Relaxed structures: TiAg

Films of TiAg with (100) faces were cut to different thicknesses. Each has the bulk's composition, and bare surfaces. Indices refer to the conventional cell of the ordered crystal (P4/nmm). On the cubic axes of the simpler crystal in which Ti and Ag aren't told apart, (100) is of the type {110}. The in-plane lattice was held at the bulk's, and all atoms relaxed.

TiAg (P4/nmm), relaxed in PBE (GPAW):
{"group": "P4/nmm", "origin": 2, "cell": {"a": 2.914, "c": 8.22}, "sites": [["Ag", "2c", 0.25, 0.25, 0.3711], ["Ti", "2c", 0.25, 0.25, 0.8853]]}

The (100) surface of TiAg (P4/nmm), 5.8 Å film, relaxed in PBE (GPAW):
8
Lattice="2.9141 0 0 0 8.2227 0 0 0 17.368" pbc="T T F"
Ag 1.457 5.395 6.501
Ti 1.457 0.676 6.616
Ag 0 3.085 7.615
Ti 0 7.182 8.091
Ti 1.457 1.041 9.277
Ag 1.457 5.138 9.753
Ti 0 7.547 10.752
Ag 0 2.827 10.867

The (100) surface of TiAg (P4/nmm), 7.3 Å film, relaxed in PBE (GPAW):
10
Lattice="2.9141 0 0 0 8.2227 0 0 0 18.8239" pbc="T T F"
Ag 1.457 5.442 6.455
Ti 1.457 0.743 6.665
Ag 0 3.071 7.608
Ti 0 7.245 8.081
Ti 1.457 1.064 9.412
Ag 1.457 4.937 9.412
Ti 0 7.245 10.743
Ag 0 3.071 11.216
Ti 1.457 0.743 12.159
Ag 1.457 5.442 12.369

The (100) surface of TiAg (P4/nmm), 8.7 Å film, relaxed in PBE (GPAW):
12
Lattice="2.9141 0 0 0 8.2227 0 0 0 20.2799" pbc="T T F"
Ag 1.457 5.461 6.452
Ti 1.457 0.737 6.69
Ag 0 3.076 7.641
Ti 0 7.231 8.11
Ti 1.457 1.014 9.41
Ag 1.457 5.066 9.385
Ag 0 3.157 10.895
Ti 0 7.209 10.87
Ti 1.457 0.992 12.17
Ag 1.457 5.147 12.638
Ti 0 7.486 13.59
Ag 0 2.762 13.828

The (100) surface of TiAg (P4/nmm), 10.2 Å film, relaxed in PBE (GPAW):
14
Lattice="2.9141 0 0 0 8.2227 0 0 0 21.7359" pbc="T T F"
Ag 1.457 5.442 6.457
Ti 1.457 0.721 6.648
Ag 0 3.054 7.642
Ti 0 7.24 8.091
Ti 1.457 1.019 9.41
Ag 1.457 5.067 9.385
Ag 0 3.055 10.868
Ti 0 7.307 10.868
Ti 1.457 1.019 12.325
Ag 1.457 5.067 12.351
Ti 0 7.24 13.645
Ag 0 3.054 14.094
Ti 1.457 0.721 15.088
Ag 1.457 5.442 15.279
